Relaxed structures: MgMoF6

Sheets with different numbers of (010) layers were taken from layered MgMoF6, stacked as in the bulk. Indices refer to the conventional cell of the ordered crystal (C2/m). Each sheet stands free in vacuum, and its atoms and in-plane lattice relaxed.

MgMoF6 (C2/m), spin-polarized, relaxed in r2SCAN+D3(BJ)-ATM (our DFT code):
{"group": "C2/m", "cell": {"a": 5.011, "b": 8.258, "c": 5.011, "beta": 102.48}, "sites": [["F", "4i", 0.2478, 0.5, 0.2523], ["F", "8j", 0.2473, 0.3517, 0.7475], ["Mg", "2a", 0, 0, 0], ["Mo", "2d", 0, 0.5, 0.5]]}

MgMoF6 (C2/m), spin-polarized, relaxed in vdW-DF-C09 (SIESTA):
{"group": "C2/m", "cell": {"a": 5.045, "b": 8.158, "c": 5.054, "beta": 102.6}, "sites": [["F", "4i", 0.2492, 0.5, 0.2566], ["F", "8j", 0.2427, 0.3477, 0.7474], ["Mg", "2a", 0, 0, 0], ["Mo", "2d", 0, 0.5, 0.5]]}

A sheet of MgMoF6 (C2/m), 1 layer, spin-polarized, relaxed in HSE06+D3 (VASP) (doubtful: two programs disagree under rVV10):
8
Lattice="5.0143 -0.0131 0 -1.0899 4.8944 0 0 0 15.4849" pbc="T T F"
F 0.994 1.237 6.52
F 2.93 3.645 6.52
Mg 0 0 7.742
F 3.47 1.228 7.742
Mo 1.962 2.441 7.742
F 0.454 3.653 7.742
F 0.994 1.237 8.965
F 2.93 3.645 8.965

A sheet of MgMoF6 (C2/m), 1 layer, spin-polarized, relaxed in rVV10 (VASP) (doubtful: two programs disagree under rVV10):
8
Lattice="5.0622 -0.0194 0 -1.1064 4.9398 0 0 0 15.4849" pbc="T T F"
F 0.995 1.238 6.495
F 2.961 3.683 6.495
Mg 0 0 7.742
F 3.512 1.227 7.742
Mo 1.978 2.46 7.742
F 0.444 3.693 7.742
F 0.995 1.238 8.99
F 2.961 3.683 8.99

A sheet of MgMoF6 (C2/m), 1 layer, spin-polarized, relaxed in r2SCAN+D3(BJ) (our DFT code) (doubtful: two programs disagree under rVV10):
8
Lattice="5.0087 -0.0244 0 -1.0998 4.8866 0 0 0 15.4849" pbc="T T F"
F 0.987 1.228 6.514
F 2.922 3.635 6.514
Mg 0 0 7.742
F 3.467 1.215 7.742
Mo 1.954 2.431 7.742
F 0.442 3.647 7.742
F 0.987 1.228 8.971
F 2.922 3.635 8.971

A sheet of MgMoF6 (C2/m), 1 layer, spin-polarized, relaxed in r2SCAN+D3(BJ)-ATM (our DFT code):
8
Lattice="5.0087 -0.0242 0 -1.0996 4.8866 0 0 0 15.4849" pbc="T T F"
F 0.987 1.227 6.514
F 2.922 3.635 6.514
Mg 0 0 7.742
F 3.467 1.215 7.742
Mo 1.955 2.431 7.742
F 0.442 3.647 7.742
F 0.987 1.227 8.971
F 2.922 3.635 8.971

A sheet of MgMoF6 (C2/m), 1 layer, spin-polarized, relaxed in vdW-DF-C09 (SIESTA):
8
Lattice="5.0442 -0.0316 0 -1.1144 4.9197 0 0 0 15.4849" pbc="T T F"
F 1.001 1.245 6.496
F 2.929 3.643 6.496
Mg 0 0 7.742
F 3.482 1.224 7.742
Mo 1.965 2.444 7.742
F 0.448 3.664 7.742
F 1.001 1.245 8.989
F 2.929 3.643 8.989

A sheet of MgMoF6 (C2/m), 2 layers, spin-polarized, relaxed in HSE06+D3 (VASP):
16
Lattice="5.0208 -0.0053 0 -1.0838 4.899 0 0 0 19.6215" pbc="T T F"
F 0.999 1.239 6.438
F 2.938 3.654 6.438
F 3.478 1.237 7.641
F 0.459 3.657 7.641
Mg 0 0 7.666
Mo 1.969 2.447 7.654
F 1 1.239 8.88
F 2.937 3.655 8.88
F 3.511 1.236 10.742
F 0.426 3.658 10.742
Mg 2.51 -0.003 11.955
F 0.968 1.24 11.98
Mo -0.542 2.449 11.968
F 2.969 3.654 11.98
F 3.51 1.237 13.183
F 0.427 3.657 13.183

A sheet of MgMoF6 (C2/m), 2 layers, spin-polarized, relaxed in rVV10 (VASP):
16
Lattice="5.0619 -0.0087 0 -1.0959 4.9435 0 0 0 19.6215" pbc="T T F"
F 1 1.242 6.497
F 2.966 3.693 6.497
Mg 0 0 7.748
F 3.516 1.237 7.712
Mo 1.983 2.467 7.736
F 0.45 3.698 7.712
F 0.999 1.239 8.989
F 2.967 3.696 8.989
F 3.53 1.235 10.632
F 0.436 3.7 10.632
Mg 2.531 -0.004 11.874
F 0.985 1.241 11.91
Mo -0.548 2.472 11.885
F 2.981 3.694 11.91
F 3.531 1.237 13.125
F 0.435 3.698 13.125

A sheet of MgMoF6 (C2/m), 2 layers, spin-polarized, relaxed in r2SCAN+D3(BJ) (our DFT code):
16
Lattice="5.0087 -0.0135 0 -1.0891 4.8893 0 0 0 19.6215" pbc="T T F"
F 0.991 1.231 6.531
F 2.929 3.644 6.531
F 3.471 1.224 7.728
F 0.449 3.652 7.728
Mg 0 0 7.763
Mo 1.96 2.438 7.751
F 0.991 1.23 8.985
F 2.929 3.646 8.985
F 3.495 1.223 10.637
F 0.425 3.653 10.637
Mg 2.504 -0.007 11.858
F 0.967 1.231 11.894
Mo -0.545 2.445 11.871
F 2.953 3.645 11.894
F 3.495 1.225 13.091
F 0.425 3.651 13.091

A sheet of MgMoF6 (C2/m), 2 layers, spin-polarized, relaxed in r2SCAN+D3(BJ)-ATM (our DFT code):
16
Lattice="5.0099 -0.0133 0 -1.0892 4.8904 0 0 0 19.6215" pbc="T T F"
F 0.991 1.232 6.526
F 2.93 3.645 6.526
F 3.471 1.225 7.724
Mo 1.96 2.439 7.746
F 0.449 3.653 7.724
Mg 0 0 7.758
F 0.991 1.23 8.98
F 2.93 3.647 8.98
F 3.496 1.223 10.642
F 0.425 3.654 10.642
Mg 2.505 -0.007 11.863
F 0.967 1.231 11.898
Mo -0.545 2.445 11.875
F 2.954 3.646 11.898
F 3.496 1.225 13.095
F 0.425 3.652 13.095

A sheet of MgMoF6 (C2/m), 2 layers, spin-polarized, relaxed in vdW-DF-C09 (SIESTA):
16
Lattice="5.0447 -0.021 0 -1.1042 4.9281 0 0 0 19.6215" pbc="T T F"
F 1.012 1.245 6.536
F 2.928 3.662 6.536
F 3.492 1.244 7.747
F 0.448 3.663 7.747
Mg 0 0 7.789
Mo 1.97 2.454 7.774
F 1.016 1.239 9.026
F 2.924 3.668 9.026
F 3.539 1.229 10.596
F 0.402 3.678 10.596
Mg 2.522 -0.011 11.833
Mo -0.552 2.464 11.847
F 0.97 1.255 11.875
F 2.97 3.652 11.875
F 3.535 1.235 13.085
F 0.406 3.672 13.085
